Relaxed structures: Pd4Ni5

One point defect at a time was put into Pd4Ni5: Ni vacancy (next to 8 Ni and 4 Pd); Pd vacancy. The perfect cell has 27 atoms. Its lattice was held, and the atoms relaxed.

A neutral Ni vacancy (next to 8 Ni and 4 Pd) in Pd4Ni5 (I4/mmm), 27-atom cell, spin-polarized, relaxed in PBEsol:
{"group": "I4/mmm", "cell": {"a": 7.754, "c": 11.113}, "sites": [["Ni", "4e", 0, 0, 0.3399], ["Ni", "8h", 0.1643, 0.1643, 0.5], ["Ni", "16m", 0.1595, 0.1595, 0.1781], ["Pd", "8i", 0, 0.2838, 0], ["Pd", "16n", 0, 0.3288, 0.341]]}

A neutral Pd vacancy in Pd4Ni5 (I4/mmm), 27-atom cell, spin-polarized, relaxed in PBEsol:
{"group": "Imm2", "cell": {"a": 7.754, "b": 11.113, "c": 7.754}, "sites": [["Ni", "2b", 0, 0.5, 0.9817], ["Ni", "4c", 0.1608, 0, 0.841], ["Ni", "4c", 0.1625, 0, 0.1656], ["Ni", "4d", 0, 0.1671, 0.001], ["Ni", "8e", 0.1592, 0.336, 0.8371], ["Ni", "8e", 0.1612, 0.3319, 0.1586], ["Pd", "2b", 0, 0.5, 0.3138], ["Pd", "4c", 0.1796, 0, 0.5012], ["Pd", "4d", 0, 0.1682, 0.6794], ["Pd", "4d", 0, 0.1686, 0.3237], ["Pd", "8e", 0.1752, 0.3391, 0.5048]]}
